Relaxed structures: USb

Films of USb with (110) faces were cut to different thicknesses. Each has the bulk's composition, and bare surfaces. The in-plane lattice was held at the bulk's, and all atoms relaxed.

USb (Pm-3m), spin-polarized, relaxed in PBEsol (our DFT code):
{"group": "Pm-3m", "cell": {"a": 3.666}, "sites": [["Sb", "1b", 0.5, 0.5, 0.5], ["U", "1a", 0, 0, 0]]}

USb (Pm-3m), spin-polarized, relaxed in rVV10 (our DFT code):
{"group": "Pm-3m", "cell": {"a": 3.778}, "sites": [["Sb", "1b", 0.5, 0.5, 0.5], ["U", "1a", 0, 0, 0]]}

USb (Pm-3m), spin-polarized, relaxed in r2SCAN (VASP):
{"group": "Pm-3m", "cell": {"a": 3.754}, "sites": [["Sb", "1b", 0.5, 0.5, 0.5], ["U", "1a", 0, 0, 0]]}

The (110) surface of USb (Pm-3m), 7.8 Å film, spin-polarized, relaxed in PBEsol (our DFT code):
6
Lattice="3.6663 0 0 0 5.185 0 0 0 18.185" pbc="T T F"
Sb 1.833 0 6.289
U 0 2.592 6.676
U 0 0 9.092
Sb 1.833 2.592 9.092
U 0 2.592 11.509
Sb 1.833 0 11.896

The (110) surface of USb (Pm-3m), 7.8 Å film, spin-polarized, relaxed in rVV10 (our DFT code):
6
Lattice="3.7783 0 0 0 5.3433 0 0 0 18.185" pbc="T T F"
Sb 1.889 0 6.191
U 0 2.672 6.553
U 0 0 9.092
Sb 1.889 2.672 9.092
U 0 2.672 11.631
Sb 1.889 0 11.994

The (110) surface of USb (Pm-3m), 7.8 Å film, spin-polarized, relaxed in r2SCAN (VASP):
6
Lattice="3.7541 0 0 0 5.3091 0 0 0 18.185" pbc="T T F"
Sb 1.877 0 6.209
U 0 2.655 6.564
U 0 0 9.092
Sb 1.877 2.655 9.092
U 0 2.655 11.621
Sb 1.877 0 11.976

The (110) surface of USb (Pm-3m), 10.4 Å film, spin-polarized, relaxed in PBEsol (our DFT code):
8
Lattice="3.6663 0 0 0 5.185 0 0 0 20.7775" pbc="T T F"
Sb 1.833 0 6.27
U 0 2.592 6.764
U 0 0 8.963
Sb 1.833 2.592 9.213
Sb 1.833 0 11.565
U 0 2.592 11.815
U 0 0 14.014
Sb 1.833 2.592 14.508

The (110) surface of USb (Pm-3m), 10.4 Å film, spin-polarized, relaxed in rVV10 (our DFT code):
8
Lattice="3.7783 0 0 0 5.3433 0 0 0 20.7775" pbc="T T F"
Sb 1.889 0 6.144
U 0 2.672 6.536
U 0 0 9.003
Sb 1.889 2.672 9.091
Sb 1.889 0 11.686
U 0 2.672 11.775
U 0 0 14.242
Sb 1.889 2.672 14.633

The (110) surface of USb (Pm-3m), 13.0 Å film, spin-polarized, relaxed in PBEsol (our DFT code):
10
Lattice="3.6663 0 0 0 5.185 0 0 0 23.3699" pbc="T T F"
Sb 1.833 0 6.281
U 0 2.592 6.716
U 0 0 9.023
Sb 1.833 2.592 9.152
Sb 1.833 0 11.685
U 0 2.592 11.685
Sb 1.833 2.592 14.218
U 0 0 14.347
U 0 2.592 16.654
Sb 1.833 0 17.089

The (110) surface of USb (Pm-3m), 13.0 Å film, spin-polarized, relaxed in rVV10 (our DFT code):
10
Lattice="3.7783 0 0 0 5.3433 0 0 0 23.3699" pbc="T T F"
Sb 1.889 0 6.102
U 0 2.672 6.491
U 0 0 8.98
Sb 1.889 2.672 9.035
Sb 1.889 0 11.685
U 0 2.672 11.685
Sb 1.889 2.672 14.335
U 0 0 14.39
U 0 2.672 16.879
Sb 1.889 0 17.268

The (110) surface of USb (Pm-3m), 13.0 Å film, spin-polarized, relaxed in r2SCAN (VASP):
10
Lattice="3.7541 0 0 0 5.3091 0 0 0 23.3699" pbc="T T F"
Sb 1.877 0 6.139
U 0 2.655 6.513
U 0 0 9.009
Sb 1.877 2.655 9.047
Sb 1.877 0 11.685
U 0 2.655 11.685
Sb 1.877 2.655 14.323
U 0 0 14.361
U 0 2.655 16.857
Sb 1.877 0 17.231

The (110) surface of USb (Pm-3m), 15.6 Å film, spin-polarized, relaxed in PBEsol (our DFT code):
12
Lattice="3.6663 0 0 0 5.185 0 0 0 25.9624" pbc="T T F"
Sb 1.833 0 6.283
U 0 2.592 6.733
U 0 0 9.017
Sb 1.833 2.592 9.171
Sb 1.833 0 11.653
U 0 2.592 11.722
U 0 0 14.241
Sb 1.833 2.592 14.31
Sb 1.833 0 16.792
U 0 2.592 16.945
U 0 0 19.229
Sb 1.833 2.592 19.679

The (110) surface of USb (Pm-3m), 15.6 Å film, spin-polarized, relaxed in rVV10 (our DFT code):
12
Lattice="3.7783 0 0 0 5.3433 0 0 0 25.9624" pbc="T T F"
Sb 1.889 0 6.065
U 0 2.672 6.453
U 0 0 8.94
Sb 1.889 2.672 8.998
Sb 1.889 0 11.632
U 0 2.672 11.661
U 0 0 14.302
Sb 1.889 2.672 14.331
Sb 1.889 0 16.964
U 0 2.672 17.022
U 0 0 19.51
Sb 1.889 2.672 19.898

The (110) surface of USb (Pm-3m), 15.6 Å film, spin-polarized, relaxed in r2SCAN (VASP):
12
Lattice="3.7541 0 0 0 5.3091 0 0 0 25.9624" pbc="T T F"
Sb 1.877 0 6.105
U 0 2.655 6.479
U 0 0 8.975
Sb 1.877 2.655 9.014
Sb 1.877 0 11.643
U 0 2.655 11.662
U 0 0 14.3
Sb 1.877 2.655 14.319
Sb 1.877 0 16.948
U 0 2.655 16.988
U 0 0 19.483
Sb 1.877 2.655 19.858
